Relaxed structures: V3Ir

In V3Ir, every Ir atom was replaced by Pd or Pt. Each began in the structure of V3Ir, and the atoms and the lattice relaxed within its symmetry.

V3Ir (Pm-3n), relaxed in LAK (VASP):
{"group": "Pm-3n", "cell": {"a": 4.798}, "sites": [["Ir", "2a", 0, 0, 0], ["V", "6c", 0, 0.5, 0.25]]}

V3Pd (Pm-3n), relaxed in LDA (GPAW):
{"group": "Pm-3n", "cell": {"a": 4.709}, "sites": [["Pd", "2a", 0, 0, 0], ["V", "6c", 0, 0.5, 0.25]]}

V3Pd (Pm-3n), relaxed in PBE (VASP):
{"group": "Pm-3n", "cell": {"a": 4.812}, "sites": [["Pd", "2a", 0, 0, 0], ["V", "6c", 0, 0.5, 0.25]]}

V3Pt (Pm-3n), relaxed in LDA (GPAW):
{"group": "Pm-3n", "cell": {"a": 4.717}, "sites": [["Pt", "2a", 0, 0, 0], ["V", "6c", 0, 0.5, 0.25]]}

V3Pt (Pm-3n), relaxed in LAK (VASP):
{"group": "Pm-3n", "cell": {"a": 4.824}, "sites": [["Pt", "2a", 0, 0, 0], ["V", "6c", 0, 0.5, 0.25]]}
